Relaxed structures: TeO3

Biaxial strain was applied to TeO3 in the (0001) plane. Positive strain is tensile. The atoms and the rest of the lattice relaxed, so that the only stress is the imposed one.

TeO3 (R-3c), relaxed in LDA (GPAW):
{"group": "R-3c", "cell": {"a": 4.871, "c": 12.955}, "sites": [["O", "18e", 0, 0.3589, 0.75], ["Te", "6b", 0, 0, 0]]}

TeO3 (R-3c), relaxed in TM (VASP):
{"group": "R-3c", "cell": {"a": 4.905, "c": 13.167}, "sites": [["O", "18e", 0, 0.3521, 0.75], ["Te", "6b", 0, 0, 0]]}

TeO3 (R-3c), relaxed in SOGGA11-X (VASP):
{"group": "R-3c", "cell": {"a": 4.933, "c": 12.958}, "sites": [["O", "18e", 0, 0.3722, 0.25], ["Te", "6b", 0, 0, 0]]}

TeO3 (R-3c), -1% biaxial strain in the (0001) plane, relaxed in r2SCAN (VASP):
{"group": "R-3c", "cell": {"a": 4.886, "c": 13.142}, "sites": [["O", "18e", 0, 0.3601, 0.25], ["Te", "6b", 0, 0, 0]]}

TeO3 (R-3c), -1% biaxial strain in the (0001) plane, relaxed in PBEsol (VASP):
{"group": "R-3c", "cell": {"a": 4.916, "c": 13.222}, "sites": [["O", "18e", 0, 0.3546, 0.75], ["Te", "6b", 0, 0, 0]]}

TeO3 (R-3c), -1% biaxial strain in the (0001) plane, relaxed in LDA (GPAW):
{"group": "R-3c", "cell": {"a": 4.822, "c": 13.038}, "sites": [["O", "18e", 0, 0.3546, 0.25], ["Te", "6b", 0, 0, 0]]}

TeO3 (R-3c), -1% biaxial strain in the (0001) plane, relaxed in TM (VASP):
{"group": "R-3c", "cell": {"a": 4.856, "c": 13.254}, "sites": [["O", "18e", 0, 0.3482, 0.75], ["Te", "6b", 0, 0, 0]]}

TeO3 (R-3c), -1% biaxial strain in the (0001) plane, relaxed in SOGGA11-X (VASP):
{"group": "R-3c", "cell": {"a": 4.882, "c": 13.045}, "sites": [["O", "18e", 0, 0.3675, 0.25], ["Te", "6b", 0, 0, 0]]}

TeO3 (R-3c), -1% biaxial strain in the (0001) plane, relaxed in HSE06 (VASP):
{"group": "R-3c", "cell": {"a": 4.903, "c": 13.066}, "sites": [["O", "18e", 0, 0.3677, 0.75], ["Te", "6b", 0, 0, 0]]}

TeO3 (R-3c), -2% biaxial strain in the (0001) plane, relaxed in r2SCAN (VASP):
{"group": "R-3c", "cell": {"a": 4.837, "c": 13.225}, "sites": [["O", "18e", 0, 0.3559, 0.25], ["Te", "6b", 0, 0, 0]]}

TeO3 (R-3c), -2% biaxial strain in the (0001) plane, relaxed in PBEsol (VASP):
{"group": "R-3c", "cell": {"a": 4.866, "c": 13.308}, "sites": [["O", "18e", 0, 0.3504, 0.25], ["Te", "6b", 0, 0, 0]]}

TeO3 (R-3c), -2% biaxial strain in the (0001) plane, relaxed in LDA (GPAW):
{"group": "R-3c", "cell": {"a": 4.773, "c": 13.122}, "sites": [["O", "18e", 0, 0.3504, 0.75], ["Te", "6b", 0, 0, 0]]}

TeO3 (R-3c), -2% biaxial strain in the (0001) plane, relaxed in TM (VASP):
{"group": "R-3c", "cell": {"a": 4.807, "c": 13.342}, "sites": [["O", "18e", 0, 0.3444, 0.75], ["Te", "6b", 0, 0, 0]]}

TeO3 (R-3c), -2% biaxial strain in the (0001) plane, relaxed in SOGGA11-X (VASP):
{"group": "R-3c", "cell": {"a": 4.833, "c": 13.127}, "sites": [["O", "18e", 0, 0.3629, 0.75], ["Te", "6b", 0, 0, 0]]}

TeO3 (R-3c), -2% biaxial strain in the (0001) plane, relaxed in HSE06 (VASP):
{"group": "R-3c", "cell": {"a": 4.853, "c": 13.145}, "sites": [["O", "18e", 0, 0.3631, 0.25], ["Te", "6b", 0, 0, 0]]}

TeO3 (R-3c), -3% biaxial strain in the (0001) plane, relaxed in r2SCAN (VASP) (doubtful: two programs disagree under PBEsol):
{"group": "R-3c", "cell": {"a": 4.788, "c": 13.31}, "sites": [["O", "18e", 0, 0.3518, 0.25], ["Te", "6b", 0, 0, 0]]}

TeO3 (R-3c), -3% biaxial strain in the (0001) plane, relaxed in LDA (GPAW):
{"group": "R-3c", "cell": {"a": 4.725, "c": 13.208}, "sites": [["O", "18e", 0, 0.3464, 0.25], ["Te", "6b", 0, 0, 0]]}

TeO3 (R-3c), -3% biaxial strain in the (0001) plane, relaxed in TM (VASP):
{"group": "R-3c", "cell": {"a": 4.758, "c": 13.431}, "sites": [["O", "18e", 0, 0.3407, 0.75], ["Te", "6b", 0, 0, 0]]}

TeO3 (R-3c), -3% biaxial strain in the (0001) plane, relaxed in SOGGA11-X (VASP):
{"group": "R-3c", "cell": {"a": 4.784, "c": 13.211}, "sites": [["O", "18e", 0, 0.3585, 0.75], ["Te", "6b", 0, 0, 0]]}

TeO3 (R-3c), -3% biaxial strain in the (0001) plane, relaxed in HSE06 (VASP):
{"group": "R-3c", "cell": {"a": 4.804, "c": 13.226}, "sites": [["O", "18e", 0, 0.3586, 0.75], ["Te", "6b", 0, 0, 0]]}

TeO3 (R-3c), -3% biaxial strain in the (0001) plane, other dimensions held, relaxed in r2SCAN (VASP):
{"group": "R-3c", "cell": {"a": 4.788, "c": 13.061}, "sites": [["O", "18e", 0, 0.3495, 0.25], ["Te", "6b", 0, 0, 0]]}

TeO3 (R-3c), -3% biaxial strain in the (0001) plane, other dimensions held, relaxed in PBEsol (VASP):
{"group": "R-3c", "cell": {"a": 4.816, "c": 13.138}, "sites": [["O", "18e", 0, 0.344, 0.75], ["Te", "6b", 0, 0, 0]]}

TeO3 (R-3c), -3% biaxial strain in the (0001) plane, other dimensions held, relaxed in LDA (GPAW):
{"group": "R-3c", "cell": {"a": 4.725, "c": 12.956}, "sites": [["O", "18e", 0, 0.3441, 0.25], ["Te", "6b", 0, 0, 0]]}

TeO3 (R-3c), -3% biaxial strain in the (0001) plane, other dimensions held, relaxed in TM (VASP):
{"group": "R-3c", "cell": {"a": 4.758, "c": 13.167}, "sites": [["O", "18e", 0, 0.3384, 0.75], ["Te", "6b", 0, 0, 0]]}

TeO3 (R-3c), -3% biaxial strain in the (0001) plane, other dimensions held, relaxed in SOGGA11-X (VASP):
{"group": "R-3c", "cell": {"a": 4.784, "c": 12.96}, "sites": [["O", "18e", 0, 0.356, 0.75], ["Te", "6b", 0, 0, 0]]}

TeO3 (R-3c), -3% biaxial strain in the (0001) plane, other dimensions held, relaxed in HSE06 (VASP):
{"group": "R-3c", "cell": {"a": 4.804, "c": 12.987}, "sites": [["O", "18e", 0, 0.3562, 0.75], ["Te", "6b", 0, 0, 0]]}
